Crystal record: ZrAgPdAl (F-43m)

This crystal was built from ZrRhPdAl (I-4m2) by replacing Rh by Ag.

r2SCAN: meta-GGA DFT (our DFT code), gave the structure
PBEsol: plane-wave DFT (our DFT code), relaxed for itself

Computing times, on virtual CPUs of a shared AMD EPYC server
Method | k-points | One run
r2SCAN (our DFT code) | 13×13×13 | 83 s on 1 CPU
PBEsol (our DFT code) | 13×13×13 | 29 s on 1 CPU
MS1 (VASP) | 13×13×13 | not given
r2SCAN+SOC (our DFT code) | 13×13×13 | 2.8 min on 1 CPU
HSE06 (our DFT code) | 11×11×11 | 49 s on 8 CPUs
RPA@r2SCAN (VASP) | n/a | not given
One run is the wall time to compute the 4-atom cell from scratch, at fixed geometry with those k-points, plus any analysis of its bands, orbitals and charges, which differs between methods. The RPA's time for a cell covers about twenty starts of its program, on the primitive cell and several k-meshes, which count as one run.

The cell's proportions changed by 26% as it relaxed. The plasma energy is the unscreened one, from the bands' slopes on the Fermi surface, which was sampled on a fine grid of its own, and not on the k-mesh. It is not the plasmon's energy, which is shifted by transitions between bands. Among metals that have been measured, Drude fits to optical data mostly come within 10% of such values for simple and noble metals. They are up to about 40% lower for transition metals and their compounds, and lower still for strongly correlated ones. The resistivity is only the part that phonons cause in a perfect, ordered crystal, by the Boltzmann equation with harmonic phonons and no thermal expansion. In tests, half of 74 compounds measured 1.1 to 2 times r2SCAN's value, or 1.2 to 2.1 times PBEsol's, in part from their defects. A quarter measured more, carbides often several times as much, and a few about a third less than was computed.

Property | r2SCAN | PBEsol
Formation energy (eV/atom) | −0.522 | −0.533
Volume per atom (Å³) | 17.20 | 16.87
Resistivity from phonons at 300 K (mean over directions), in μΩ cm | 49.7 | 58.6
Drude plasma energy (mean over directions), in eV | 3.87 | 3.85

It has no band gap in r2SCAN. It has none in HSE06 either. The machine-learned potential PET-OMAD-S has no result, as it relaxes the parent to another structure.

At 0 K, r2SCAN finds no imaginary vibration in a supercell of 256 atoms. The RPA's numerical error is about 5 meV per atom in a crystal with a clear gap and 15 in one without, or at times three times that, so it doesn't resolve smaller differences. In RPA@r2SCAN (VASP), at the r2SCAN geometry, this crystal's formation energy from the elements is −0.525 eV/atom.

The crystal is cubic (F-43m). Its primitive cell in extended XYZ format, in Å:
4
Lattice="-2.2999 2.2999 3.2526 2.2999 -2.2999 3.2526 2.2999 2.2999 -3.2526" pbc="T T T"
Al 0 0 3.253
Zr 0 0 0
Ag 2.3 0 1.626
Pd 0 2.3 1.626